Relaxed structures: NiCl2

Sheets with different numbers of (0001) layers were taken from layered NiCl2, stacked as in the bulk. Each sheet stands free in vacuum, and its atoms and in-plane lattice relaxed.

NiCl2 (P63mc), spin-polarized, relaxed in r2SCAN+rVV10 (our DFT code):
{"group": "P6_3mc", "cell": {"a": 3.45, "c": 11.439}, "sites": [["Cl", "2a", 0, 0, 0.1153], ["Cl", "2b", "1/3", "2/3", 0.3847], ["Ni", "2b", "1/3", "2/3", 0]]}

NiCl2 (P63mc), spin-polarized, relaxed in rVV10 (our DFT code):
{"group": "P6_3mc", "cell": {"a": 3.504, "c": 11.294}, "sites": [["Cl", "2a", 0, 0, 0.1174], ["Cl", "2b", "1/3", "2/3", 0.3826], ["Ni", "2b", "1/3", "2/3", 0]]}

NiCl2 (P63mc), spin-polarized, relaxed in LDA (CP2K):
{"group": "P6_3mc", "cell": {"a": 3.368, "c": 10.969}, "sites": [["Cl", "2a", 0, 0, 0.1165], ["Cl", "2b", "1/3", "2/3", 0.3835], ["Ni", "2b", "1/3", "2/3", 0.9999]]}

A sheet of NiCl2 (P63mc), 1 layer, spin-polarized, relaxed in r2SCAN+rVV10 (our DFT code):
3
Lattice="3.4482 0 0 -1.7241 2.9863 0 0 0 15.6518" pbc="T T F"
Cl 0 1.991 6.504
Ni 1.724 0.995 7.826
Cl 0 0 9.147

A sheet of NiCl2 (P63mc), 1 layer, spin-polarized, relaxed in rVV10 (our DFT code):
3
Lattice="3.4997 0 0 -1.7499 3.0308 0 0 0 15.6518" pbc="T T F"
Cl 0 2.021 6.494
Ni 1.75 1.01 7.826
Cl 0 0 9.157

A sheet of NiCl2 (P63mc), 1 layer, spin-polarized, relaxed in LDA (CP2K):
3
Lattice="3.3619 0 0 -1.6809 2.9115 0 0 0 15.6518" pbc="T T F"
Cl 0 1.941 6.544
Ni 1.681 0.97 7.826
Cl 0 0 9.107

A sheet of NiCl2 (P63mc), 2 layers, spin-polarized, relaxed in r2SCAN+rVV10 (our DFT code):
6
Lattice="3.4488 0 0 -1.7244 2.9868 0 0 0 21.2985" pbc="T T F"
Cl 0 1.991 6.457
Ni 1.724 0.996 7.779
Cl 0 0 9.098
Cl 1.724 0.996 12.2
Ni 0 1.991 13.519
Cl 0 0 14.841

A sheet of NiCl2 (P63mc), 2 layers, spin-polarized, relaxed in rVV10 (our DFT code):
6
Lattice="3.5015 0 0 -1.7508 3.0324 0 0 0 21.2985" pbc="T T F"
Cl 0 2.022 6.481
Ni 1.751 1.011 7.812
Cl 0 0 9.14
Cl 1.751 1.011 12.158
Ni 0 2.022 13.485
Cl 0 0 14.817

A sheet of NiCl2 (P63mc), 2 layers, spin-polarized, relaxed in LDA (CP2K):
6
Lattice="3.365 0 0 -1.6825 2.9142 0 0 0 21.2985" pbc="T T F"
Cl 0 1.943 6.626
Ni 1.682 0.971 7.907
Cl 0 0 9.186
Cl 1.682 0.971 12.113
Ni 0 1.943 13.39
Cl 0 0 14.672

A sheet of NiCl2 (P63mc), 3 layers, spin-polarized, relaxed in r2SCAN+rVV10 (our DFT code):
9
Lattice="3.4492 0 0 -1.7246 2.9871 0 0 0 26.9452" pbc="T T F"
Cl 0 1.991 6.418
Ni 1.725 0.996 7.74
Cl 0 0 9.059
Cl 1.725 0.996 12.153
Ni 0 1.991 13.472
Cl 0 0 14.792
Cl 0 1.991 17.885
Ni 1.725 0.996 19.205
Cl 0 0 20.526

A sheet of NiCl2 (P63mc), 3 layers, spin-polarized, relaxed in rVV10 (our DFT code):
9
Lattice="3.5024 0 0 -1.7512 3.0331 0 0 0 26.9452" pbc="T T F"
Cl 0 2.022 6.478
Ni 1.751 1.011 7.809
Cl 0 0 9.136
Cl 1.751 1.011 12.146
Ni 0 2.022 13.472
Cl 0 0 14.799
Cl 0 2.022 17.809
Ni 1.751 1.011 19.135
Cl 0 0 20.466

A sheet of NiCl2 (P63mc), 3 layers, spin-polarized, relaxed in LDA (CP2K):
9
Lattice="3.366 0 0 -1.683 2.9151 0 0 0 26.9452" pbc="T T F"
Cl 0 1.943 6.705
Ni 1.683 0.972 7.985
Cl 0 0 9.263
Cl 1.683 0.972 12.194
Ni 0 1.943 13.472
Cl 0 0 14.751
Cl 0 1.943 17.682
Ni 1.683 0.972 18.959
Cl 0 0 20.24
